Relaxed structures: SnGeSSe

One point defect at a time was put into SnGeSSe: S vacancy (next to 2 Ge and 1 Sn); S vacancy (next to 1 Ge and 2 Sn); S-on-Se antisite (next to 2 Ge and 1 Sn). The perfect cell has 32 atoms. Its lattice was held, and the atoms relaxed.

SnGeSSe (Pm), relaxed in r2SCAN+rVV10:
{"group": "Pm", "cell": {"a": 4.515, "b": 3.875, "c": 11.119, "beta": 90.21}, "sites": [["Ge", "1a", 0.1374, 0, 0.8768], ["Ge", "1b", 0.8731, 0.5, 0.1161], ["S", "1a", 0.0088, 0, 0.6636], ["S", "1b", 0.4798, 0.5, 0.8543], ["Se", "1a", 0.5016, 0, 0.1366], ["Se", "1b", 0.9795, 0.5, 0.3444], ["Sn", "1a", 0.3965, 0, 0.3802], ["Sn", "1b", 0.6233, 0.5, 0.628]]}

SnGeSSe (Pm), relaxed in rVV10:
{"group": "Pm", "cell": {"a": 4.508, "b": 3.999, "c": 11.395, "beta": 90.3}, "sites": [["Ge", "1a", 0.1455, 0, 0.8749], ["Ge", "1b", 0.8645, 0.5, 0.1162], ["S", "1a", 0.0258, 0, 0.6613], ["S", "1b", 0.4971, 0.5, 0.857], ["Se", "1a", 0.484, 0, 0.1353], ["Se", "1b", 0.9636, 0.5, 0.3454], ["Sn", "1a", 0.3895, 0, 0.3795], ["Sn", "1b", 0.63, 0.5, 0.6304]]}

A neutral S vacancy (next to 2 Ge and 1 Sn) in SnGeSSe (Pm), 32-atom cell, relaxed in r2SCAN+rVV10:
31
Lattice="-9.0306 0 -0.0172 4.5153 7.7501 0.0086 4.4958 0 -11.1107" pbc="T T T"
Ge 5.073 5.768 -9.88
Ge 0.529 1.905 -9.757
Ge 5.057 1.934 -9.835
Ge 0.449 5.793 -9.776
Se 2.187 7.699 -9.675
Se -2.267 3.853 -9.59
Se 2.163 3.867 -9.621
Se 6.73 7.731 -9.56
Se -4.473 1.878 -7.3
Se 0.038 1.916 -7.271
Se 4.599 5.768 -7.338
Se 0.025 5.802 -7.245
Sn 2.698 7.694 -6.98
Sn 2.709 3.841 -6.906
Sn -1.878 3.893 -6.846
Sn 7.129 7.701 -6.799
Sn -2.922 1.871 -4.327
Sn 1.649 5.757 -4.172
Sn 1.824 1.845 -4.055
S -4.563 3.892 -3.92
Sn -2.537 5.606 -3.852
S 0.001 3.744 -3.719
S -0.119 7.7 -3.668
S 4.689 7.638 -3.577
S -2.375 1.883 -1.737
S 2.377 5.83 -1.666
S -6.419 2.105 -1.579
Ge -1.148 4.124 -1.611
Ge -4.956 4.061 -1.543
Ge -0.663 0.001 -1.347
Ge -4.631 0.543 -1.298

A neutral S vacancy (next to 2 Ge and 1 Sn) in SnGeSSe (Pm), 32-atom cell, relaxed in rVV10:
31
Lattice="-9.015 0 -0.0245 4.5075 7.9976 0.0122 4.4797 0 -11.3829" pbc="T T T"
Ge 5.089 1.987 -10.116
Ge 5.086 5.951 -10.132
Ge 0.535 1.97 -9.987
Ge 0.487 5.972 -10.035
Se -2.196 3.975 -9.875
Se 2.229 3.985 -9.886
Se 2.263 7.94 -9.931
Se 6.776 7.974 -9.818
Se -4.397 1.945 -7.51
Se 4.648 5.96 -7.516
Se 0.101 1.982 -7.424
Se 0.093 5.982 -7.44
Sn 2.709 7.949 -7.153
Sn -1.861 4.018 -7.053
Sn 2.739 3.965 -7.093
Sn 7.16 7.951 -6.997
Sn -2.872 1.962 -4.36
Sn 1.722 1.924 -4.159
Sn 1.638 5.952 -4.233
S -4.593 4.01 -3.993
Sn -2.59 5.837 -3.859
S -0.104 3.91 -3.793
S -0.15 7.978 -3.792
S 4.528 7.907 -3.736
S -2.413 1.958 -1.717
S 2.307 6.013 -1.67
S -6.551 2.118 -1.621
Ge -5.006 4.145 -1.561
Ge -1.136 4.212 -1.55
Ge -4.746 0.498 -1.391
Ge 3.836 7.981 -1.402

A neutral S vacancy (next to 1 Ge and 2 Sn) in SnGeSSe (Pm), 32-atom cell, relaxed in r2SCAN+rVV10:
31
Lattice="-9.0306 0 -0.0172 4.5153 7.7501 0.0086 4.4958 0 -11.1107" pbc="T T T"
Ge 0.558 1.946 -9.826
Ge 5.081 1.933 -9.795
Ge 0.566 5.817 -9.804
Ge 5.074 5.804 -9.817
Se -2.262 0 -9.626
Se 2.232 0 -9.611
Se -2.27 3.862 -9.566
Se 2.245 3.888 -9.557
Se -4.457 1.933 -7.275
Se 0.107 1.932 -7.276
Se 0.058 5.817 -7.266
Se 4.622 5.818 -7.267
Sn -1.801 0 -6.925
Sn 2.674 0 -6.912
Sn -1.798 3.843 -6.84
Sn 2.717 3.907 -6.832
Sn -3.087 1.696 -4.053
Sn 1.71 1.945 -4.125
Sn -2.805 5.805 -4.134
Sn 1.429 6.054 -4.044
S -4.557 3.862 -3.766
S -0.041 3.888 -3.758
S -0.031 0 -3.718
S -6.548 1.876 -1.664
S -2.032 5.875 -1.655
Ge -4.903 0 -1.594
S -2.186 1.942 -1.645
S 2.329 5.808 -1.637
Ge -0.643 0 -1.36
Ge -5.117 3.869 -1.413
Ge -0.601 3.881 -1.404

A neutral S vacancy (next to 1 Ge and 2 Sn) in SnGeSSe (Pm), 32-atom cell, relaxed in rVV10:
31
Lattice="-9.015 0 -0.0245 4.5075 7.9976 0.0122 4.4797 0 -11.3829" pbc="T T T"
Ge -3.885 1.995 -10.077
Ge 0.622 6.002 -10.065
Ge 0.579 2.007 -10.044
Ge 5.086 5.991 -10.032
Se -2.155 0 -9.889
Se 2.286 0 -9.847
Se -2.185 3.992 -9.834
Se 2.322 4.006 -9.822
Se -4.362 1.996 -7.463
Se 0.146 6.002 -7.451
Se 0.165 1.993 -7.42
Se 4.672 6.005 -7.408
Sn -1.786 0 -7.101
Sn 2.725 0 -7.082
Sn -1.766 3.976 -7.029
Sn 2.741 4.021 -7.017
Sn 1.645 2.01 -4.208
Sn -2.863 5.987 -4.22
Sn -3.098 1.76 -4.142
Sn 1.41 6.237 -4.13
S -4.639 3.968 -3.891
S -0.132 4.029 -3.879
S -0.136 0 -3.823
Ge -4.951 0 -1.652
S -6.627 1.934 -1.685
S -2.278 2.001 -1.656
S -2.12 6.063 -1.672
S 2.229 5.996 -1.644
Ge -5.16 3.978 -1.472
Ge -0.652 4.019 -1.46
Ge -0.691 0 -1.405

A neutral S-on-Se antisite (next to 2 Ge and 1 Sn) in SnGeSSe (Pm), 32-atom cell, relaxed in r2SCAN+rVV10:
32
Lattice="-9.0306 0 -0.0172 4.5153 7.7501 0.0086 4.4958 0 -11.1107" pbc="T T T"
Ge 0.605 1.861 -9.83
Ge 5.076 1.95 -9.836
Ge 0.561 5.8 -9.844
Ge 5.12 5.889 -9.822
Se -2.279 0 -9.607
Se -2.275 3.89 -9.613
Se 2.241 3.86 -9.604
S 2.173 0 -9.537
Se -4.451 1.93 -7.322
Se 0.086 1.934 -7.293
Se 0.064 5.82 -7.313
Se 4.601 5.816 -7.284
Sn -1.801 0 -6.898
Sn 2.678 0 -6.946
Sn -1.802 3.874 -6.911
Sn 2.713 3.876 -6.902
Sn -2.825 1.936 -4.131
Sn 1.694 1.935 -4.131
Sn -2.821 5.815 -4.139
Sn 1.69 5.814 -4.122
S -4.566 0 -3.74
S -0.047 0 -3.722
S -4.563 3.878 -3.744
S -0.048 3.872 -3.735
S -6.685 1.94 -1.627
S -2.169 1.933 -1.608
S -2.17 5.81 -1.619
S 2.346 5.817 -1.599
Ge -5.141 0 -1.371
Ge -0.623 0 -1.357
Ge -5.135 3.878 -1.372
Ge -0.62 3.872 -1.364

A neutral S-on-Se antisite (next to 2 Ge and 1 Sn) in SnGeSSe (Pm), 32-atom cell, relaxed in rVV10:
32
Lattice="-9.015 0 -0.0245 4.5075 7.9976 0.0122 4.4797 0 -11.3829" pbc="T T T"
Ge 0.639 1.913 -10.066
Ge 5.102 2.016 -10.073
Ge 0.595 5.982 -10.085
Ge 5.147 6.084 -10.054
Se -2.202 0 -9.859
Se -2.198 4.015 -9.866
Se 2.31 3.982 -9.854
S 2.243 0 -9.784
Se -4.372 1.995 -7.494
Se 0.149 1.995 -7.455
Se 0.135 6.003 -7.482
Se 4.657 6.002 -7.443
Sn -1.775 0 -7.076
Sn 2.71 0 -7.127
Sn -1.772 3.998 -7.09
Sn 2.736 3.999 -7.078
Sn -2.855 1.999 -4.214
Sn 1.654 1.995 -4.207
Sn -2.854 6.003 -4.219
Sn 1.653 5.998 -4.201
S -4.639 0 -3.871
S -4.636 4.002 -3.871
S -0.129 3.996 -3.859
S -0.13 0 -3.828
S -6.749 2.003 -1.646
S -2.25 1.996 -1.623
S -2.241 5.994 -1.634
S 2.257 6.002 -1.611
Ge -5.166 0 -1.439
Ge -0.671 0 -1.402
Ge -5.165 4.001 -1.436
Ge -0.657 3.997 -1.424
